Ti4V2Ag3O13 (C2/m)

The starting structure is that of Na3Ti6O13 (C2/m), with the Ti on one of its sites replaced by V, and Na replaced by Ag.

Method
VASP relaxed the atoms and the lattice in PBE+U, with PBE PAW potentials (O, Ti_pv, V_pv, Ag), a 520 eV cutoff, Gaussian smearing of 0.05 eV, U = 3.25 eV on V d and 6×6×3 k-points along the computed cell's own vectors. r2SCAN was run once at that geometry, with no U, from the same starting spins. The spins are collinear and spin–orbit coupling is left out, so no moment has an orbital part. An atom's moment is the part within a sphere round it, so the atoms' moments needn't add up to the cell's. In a test, such moments on V to Ni lay typically 0.2 to 0.4 μB from measured ordered moments. In a test, a search of spin orders like the one below ended with antiparallel spins for three in four known antiferromagnets, and with parallel ones for seven in eight ferromagnets.

Computing times, on virtual CPUs of a shared server
Method | k-points | Work | Runs | Total CPU time
PBE+U (VASP) | 6×6×3 | 1 cell of 22 atoms, relaxed | 6 | 9.9 h
r2SCAN (VASP) | 6×6×3 | 1 cell of 22 atoms, fixed geometry | 1 | 2.2 h
A total includes any relaxation, mostly from another method's geometry, and further runs for band edges, spin states, other properties or references, whose cells and meshes can differ.

A machine-learned potential finds that the relaxed structure, once disturbed, distorts and gains about 14 meV per atom or more. In a metal, r2SCAN tends to overstate moments. The PBE+U formation energy is against the pure elements, each relaxed by the same method but with no U on V. It includes the fitted corrections of Wang et al. (2021) that the Materials Project uses: −0.687 eV for each O and −1.700 eV for each V. In a test on known compounds, such values lay typically 0.05 eV per atom from measured enthalpies, and over 0.18 in one case of ten. It doesn't show whether the crystal is stable against other compounds.

Results
Property | Method and value
Net spin moment of the 22-atom cell | PBE+U gives 3.00 μB, r2SCAN gives 3.00 μB
Formation energy | PBE+U gives −2.540 eV/atom
Volume | PBE+U gives 12.04 Å³ per atom

In PBE+U the state given has parallel spins, and no gap or one of under 0.1 eV. Its spins started with sizes of 0.6 μB on Ti and 3 μB on V. The crystal was first relaxed from a start with parallel spins, and one other pattern of signs was then tried at that geometry. The first state is the one given. The other had antiparallel spins that cancel, and lay 18 meV per atom of V above it. An order that wasn't tried may lie lower. The relaxation kept the symmetry of the atoms and their starting spins. Any distortions of under 0.02 Å were then averaged out.

Structure
The crystal is monoclinic, C2/m (No. 12), with a = 15.022 Å, b = 3.755 Å, c = 9.630 Å, β = 102.8°. These and the sites are of the conventional cell, and the computed one has 22 atoms.

Element | Site | Position | Spin moment in PBE+U (μB) | Spin moment in r2SCAN (μB)
O | 4i | 0.2451, 0, 0.2497 | −0.02 | −0.02
O | 4i | 0.0701, 0, 0.2669 | 0.00 | 0.00
O | 4i | 0.2939, 0, 0.5835 | −0.01 | 0.00
O | 4i | 0.1124, 0, 0.5754 | −0.01 | 0.00
O | 4i | 0.6561, 0, 0.1030 | −0.02 | −0.02
O | 4i | 0.8513, 0, 0.1114 | −0.08 | −0.07
O | 2a | 0, 0, 0 | −0.01 | −0.01
Ti | 4i | 0.1243, 0, 0.0802 | 0.06 | 0.08
Ti | 4i | 0.1656, 0, 0.4204 | 0.02 | 0.02
V | 4i | 0.2181, 0, 0.7543 | 1.50 | 1.43
Ag | 4i | 0.4665, 0, 0.2004 | 0.00 | 0.00
Ag | 2d | 0, 1/2, 1/2 | 0.01 | 0.01